Ca3MnAl9Si5 (P-62m)

The starting structure is that of Mg3FeAl9Si5 (P-62m), with Fe replaced by Mn, and Mg replaced by Ca.

VASP relaxed the atoms and the lattice in PBE, with PBE PAW potentials (Al, Si, Ca_pv, Mn_pv), a 520 eV cutoff, Gaussian smearing of 0.1 eV and 5×5×3 k-points along the computed cell's own vectors. The spins are collinear and spin–orbit coupling is left out, so no moment has an orbital part. An atom's moment is the part within a sphere round it, so the atoms' moments needn't add up to the cell's.

Computing times, on virtual CPUs of a shared Intel Xeon server
Method | k-points | Work | Runs | Total CPU time
PBE (VASP) | 5×5×3 | 1 cell of 18 atoms, relaxed | 2 | 11 min
A total includes any relaxation, mostly from another method's geometry, and further runs for band edges, spin states, other properties or references, whose cells and meshes can differ.

The PBE formation energy is against the pure elements, each relaxed by the same method, and has no fitted corrections. In a test on known compounds, such values lay typically 0.05 eV per atom from measured enthalpies, and over 0.18 in one case of ten. It doesn't show whether the crystal is stable against other compounds.

The crystal is hexagonal (P-62m). Its 18-atom cell in JSON:
{"lattice_angstrom": [[6.7795, 0.0, 0.0], [-3.3897, 5.8712, 0.0], [0.0, 0.0, 8.2283]], "species": ["Al", "Al", "Al", "Al", "Al", "Al", "Al", "Al", "Al", "Si", "Si", "Si", "Si", "Si", "Ca", "Ca", "Ca", "Mn"], "fractional": [[0.6298, 0.6298, 0.0], [0.0, 0.3702, 0.0], [0.7504, 0.0, 0.7898], [0.3702, 0.0, 0.0], [0.0, 0.7504, 0.7898], [0.7504, 0.0, 0.2102], [0.0, 0.7504, 0.2102], [0.2496, 0.2496, 0.7898], [0.2496, 0.2496, 0.2102], [0.6667, 0.3333, 0.2227], [0.6667, 0.3333, 0.7773], [0.0, 0.0, 0.5], [0.3333, 0.6667, 0.7773], [0.3333, 0.6667, 0.2227], [0.4337, 0.0, 0.5], [0.0, 0.4337, 0.5], [0.5663, 0.5663, 0.5], [0.0, 0.0, 0.0]]}

Spin moments in μB, in the same order of atoms:
PBE: 0.00 0.00 0.00 0.00 0.00 0.00 0.00 0.00 0.00 0.00 0.00 0.00 0.00 0.00 0.00 0.00 0.00 0.00

Property | Method and value
Net spin moment of the 18-atom cell | PBE gives 0.00 μB
Formation energy | PBE gives −0.232 eV/atom
Volume | PBE gives 18.20 Å³ per atom

In PBE the state given has no atom with a moment of 0.1 μB or more, and no gap or one of under 0.1 eV. Its spins started with sizes of 4 μB on Mn. The crystal was relaxed from a start with parallel spins. No antiparallel start was tried, and one might keep its moments. The relaxation kept the symmetry of the atoms and their starting spins. Any distortions of under 0.02 Å were then averaged out.